Co2TiSi2 (I4/mmm)

This crystal was derived from Co2ZrSi2 (I4/mmm) by replacing Zr by Ti.

How was it computed?
The geometry is from r2SCAN (our DFT code, 500 eV cutoff) under symmetry constraints. Single-point runs followed with RPA@r2SCAN (VASP). Values from the hybrid HSE06 (our DFT code) and PBEsol (our DFT code) follow a separate relaxation.

Computing times, on virtual CPUs of a shared AMD EPYC server
Method | k-points | One run
r2SCAN (our DFT code) | 11×11×11 | 36 s on 1 CPU
PBEsol (our DFT code) | 11×11×11 | 33 s on 1 CPU
r2SCAN+SOC (VASP) | 11×11×11 | not given
LAK (VASP) | 11×11×11 | not given
MS1 (VASP) | 11×11×11 | not given
HSE06 (our DFT code) | 9×9×9 | 44 s on 4 CPUs
RPA@r2SCAN (VASP) | n/a | not given
PBEsol+DMFT (w2dynamics) | 16×16×16 | not given
One run is the wall time to compute the 5-atom cell from scratch, at fixed geometry with those k-points, plus any analysis of its bands, orbitals and charges, which differs between methods. The RPA's time for a cell covers about twenty starts of its program, on the primitive cell and several k-meshes, which count as one run. DMFT's k-points and times are for primitive cells, which can have fewer atoms, and one run covers its bands and all the iterations of its loop.

The properties listed below are for a state with no moment on Co. The RPA's numerical error is about 5 meV per atom in a crystal with a clear gap and 15 in one without, or at times three times that, so it doesn't resolve smaller differences. Its formation energies count from magnetic elements whose own energies can be 0.1 to 0.2 eV per atom off. HSE06 tends to make a metal's bands too wide and its moments too large, so a GGA is often nearer to measurement. The density of states is a broadened average over interpolated bands, and can be 20% or more from the value at the Fermi level itself.

What does the calculation predict?
Formation energy (eV/atom): r2SCAN gives −0.559, HSE06 gives −0.460, PBEsol gives −0.694, RPA@r2SCAN gives −0.480
Volume per atom (Å³): r2SCAN gives 12.56, HSE06 gives 12.36, PBEsol gives 12.46
Bulk modulus (GPa): r2SCAN gives 196, HSE06 gives 205, PBEsol gives 196
Density of states at E_F (states/eV per atom): r2SCAN gives 0.48, HSE06 gives 0.35, PBEsol gives 0.54
Shear modulus (GPa): r2SCAN gives 103, HSE06 gives 109, PBEsol gives 98
Debye temperature from elasticity (K): r2SCAN gives 598, HSE06 gives 614, PBEsol gives 583

It has no band gap in r2SCAN, and the states at the Fermi level are mainly Ti d and Co d. It has none in HSE06 either. Dynamical mean-field theory (PBEsol+DMFT in w2dynamics; U = 7.3 eV and J = 0.88 eV on Co d; U = 3.7 eV and J = 0.57 eV on Ti d) describes the paramagnet at 600 K. Such results depend on U and J. The paramagnet is a Fermi liquid. It has a mass enhancement of 1.3 and no large unscreened d moment.

What is known of its stability?
At 0 K, PBEsol finds no imaginary vibration at the zone centre.

Where are the atoms?
{"space_group": "I4/mmm (No. 139)", "abc_angstrom": [3.627, 3.627, 9.549], "angles": [90, 90, 90], "sites": [["Si", "4e", 0, 0, 0.3803], ["Co", "4d", 0, 0.5, 0.25], ["Ti", "2a", 0, 0, 0]]}